Computed properties of HfSiGe2O8 (P-1)

HfSiGe2O8 was modelled from SnGe3O8 (C2/m; itself made from GeO2 by substitution) by replacing 33.3% of the Ge by Si in an ordered pattern, then replacing Sn by Hf.

Method
PBE: plane-wave DFT (VASP), gave the structure
HSE06@PBE: hybrid DFT (GPAW), at the PBE geometry
MACE-MPA-0: machine-learned potential, relaxed for itself

Computing times, on virtual CPUs of a shared server
Method | k-points | One run
PBE (VASP) | 5×5×5 | not given
r2SCAN (VASP) | 5×5×5 | not given
HSE06@PBE (GPAW) | 3×3×3 | 4.6 min on 2 CPUs
MACE-MPA-0 | n/a | under 1 s on 1 CPU
One run is the wall time to compute the 12-atom cell from scratch, at fixed geometry with those k-points, plus any analysis of its bands, orbitals and charges, which differs between methods.

Structure
The crystal is triclinic (P-1). Its primitive cell in fractional coordinates:
a, b, c = 5.374, 5.374, 4.525 Å; α, β, γ = 90.84°, 91.07°, 66.98°
O 0.1617 0.6288 0.3049
O 0.1704 0.1401 0.1629
O 0.3678 0.8369 0.7156
O 0.8296 0.8599 0.8371
O 0.6322 0.1631 0.2844
O 0.6474 0.67 0.2041
O 0.8383 0.3712 0.6951
O 0.3526 0.33 0.7959
Si 0.5 0 0
Ge 0.5 0.5 0.5
Ge 0 0.5 0
Hf 0 0 0.5

Hf has 6 O at 2.03 to 2.09 Å; Si has 6 O at 1.80 to 1.88 Å; Ge has 6 O at 1.88 to 1.99 Å.

Stability
At 0 K, MACE-MPA-0 finds no imaginary vibration at the zone centre.

Properties
Band gap (eV): PBE gives 2.12, HSE06@PBE gives 3.89
Formation energy (eV/atom): PBE gives −2.257, MACE-MPA-0 gives −2.438
Volume per atom (Å³): PBE gives 10.02, MACE-MPA-0 gives 9.91
Bulk modulus (GPa): MACE-MPA-0 gives 217
Harmonic-mean electron mass (m_e): PBE gives 0.334
Harmonic-mean hole mass (m_e): PBE gives 1.57

In PBE the gap is direct; the valence edge is mainly O p; the conduction edge is mainly Ge s and O s.